Relaxed structures: InBP2

In InBP2, one In atom in 7 was replaced by Ti, Ge or Hg. All runs used one cell of 28 atoms, in which the atoms and the lattice relaxed.

Ti substituting for In in InBP2 (R3m), 1 in 7, relaxed in PBEsol (VASP):
{"group": "R3", "cell": {"a": 9.119, "c": 19.472}, "sites": [["B", "3a", 0, 0, 0.491], ["B", "9b", 0.0463, 0.8088, 0.1699], ["B", "9b", 0.1486, 0.4313, 0.4944], ["In", "9b", 0.0766, 0.5849, 0.324], ["In", "9b", 0.1451, 0.3998, 0.993], ["P", "3a", 0, 0, 0.3885], ["P", "3a", 0, 0, 0.863], ["P", "9b", 0.0294, 0.8312, 0.0722], ["P", "9b", 0.0493, 0.8123, 0.5259], ["P", "9b", 0.1385, 0.4242, 0.8633], ["P", "9b", 0.1596, 0.4104, 0.3947], ["Ti", "3a", 0, 0, 0.9949]]}

Ge substituting for In in InBP2 (R3m), 1 in 7, relaxed in PBEsol (VASP):
{"group": "R3", "cell": {"a": 9.51, "c": 18.767}, "sites": [["B", "3a", 0, 0, 0.497], ["B", "9b", 0.0462, 0.8121, 0.1631], ["B", "9b", 0.1415, 0.4266, 0.4991], ["Ge", "3a", 0, 0, 0.0046], ["In", "9b", 0.0538, 0.8158, 0.6611], ["In", "9b", 0.142, 0.4269, 0.9947], ["P", "3a", 0, 0, 0.394], ["P", "3a", 0, 0, 0.8671], ["P", "9b", 0.044, 0.8145, 0.0593], ["P", "9b", 0.0473, 0.8101, 0.5276], ["P", "9b", 0.1429, 0.4301, 0.8612], ["P", "9b", 0.1476, 0.4263, 0.3963]]}

Hg substituting for In in InBP2 (R3m), 1 in 7, relaxed in PBEsol (VASP):
{"group": "R3", "cell": {"a": 9.486, "c": 18.978}, "sites": [["B", "3a", 0, 0, 0.5017], ["B", "9b", 0.0476, 0.237, 0.17], ["B", "9b", 0.1432, 0.7139, 0.5017], ["Hg", "3a", 0, 0, 0.0141], ["In", "9b", 0.0551, 0.2428, 0.6707], ["In", "9b", 0.1423, 0.7182, 0.0044], ["P", "3a", 0, 0, 0.1403], ["P", "3a", 0, 0, 0.604], ["P", "9b", 0.0488, 0.239, 0.8037], ["P", "9b", 0.051, 0.241, 0.2721], ["P", "9b", 0.1425, 0.7148, 0.1375], ["P", "9b", 0.1488, 0.7107, 0.6031]]}
